Relaxed structures: Mo2GaC

Shear strain was applied to Mo2GaC between [1-100] and [11-20]. The strain is the decrease of the right angle between them, in hundredths of a radian. Only the atoms relaxed in the strained cells.

Mo2GaC (P63/mmc), +2.25% shear strain between [1-100] and [11-20], relaxed in r2SCAN (VASP):
{"group": "P2_1/m", "cell": {"a": 3.033, "b": 13.074, "c": 3.063, "beta": 119.03}, "sites": [["C", "2a", 0, 0, 0], ["Ga", "2e", 0.3341, 0.75, 0.6719], ["Mo", "4f", 0.3332, 0.089, 0.6652]]}

Mo2GaC (P63/mmc), +2.25% shear strain between [1-100] and [11-20], relaxed in PBEsol (GPAW):
{"group": "P2_1/m", "cell": {"a": 3.001, "b": 13.082, "c": 3.031, "beta": 119.03}, "sites": [["C", "2a", 0, 0, 0], ["Ga", "2e", 0.333, 0.75, 0.6718], ["Mo", "4f", 0.3333, 0.089, 0.6648]]}

Mo2GaC (P63/mmc), +4.5% shear strain between [1-100] and [11-20], relaxed in r2SCAN (VASP):
{"group": "P2_1/m", "cell": {"a": 3.003, "b": 13.074, "c": 3.063, "beta": 118.05}, "sites": [["C", "2a", 0, 0, 0], ["Ga", "2e", 0.3308, 0.75, 0.6767], ["Mo", "4f", 0.3334, 0.0891, 0.6637]]}

Mo2GaC (P63/mmc), +4.5% shear strain between [1-100] and [11-20], relaxed in PBEsol (GPAW):
{"group": "P2_1/m", "cell": {"a": 2.972, "b": 13.082, "c": 3.031, "beta": 118.05}, "sites": [["C", "2a", 0, 0, 0], ["Ga", "2e", 0.3321, 0.75, 0.6769], ["Mo", "4f", 0.3332, 0.0891, 0.6627]]}

Mo2GaC (P63/mmc), +6.75% shear strain between [1-100] and [11-20], relaxed in r2SCAN (VASP):
{"group": "P2_1/m", "cell": {"a": 2.974, "b": 13.074, "c": 3.064, "beta": 117.07}, "sites": [["C", "2a", 0, 0, 0], ["Ga", "2e", 0.3295, 0.75, 0.68], ["Mo", "4f", 0.3332, 0.0892, 0.6622]]}

Mo2GaC (P63/mmc), +6.75% shear strain between [1-100] and [11-20], relaxed in PBEsol (GPAW):
{"group": "P2_1/m", "cell": {"a": 2.942, "b": 13.082, "c": 3.032, "beta": 117.07}, "sites": [["C", "2a", 0, 0, 0], ["Ga", "2e", 0.3306, 0.75, 0.6822], ["Mo", "4f", 0.333, 0.0892, 0.6604]]}
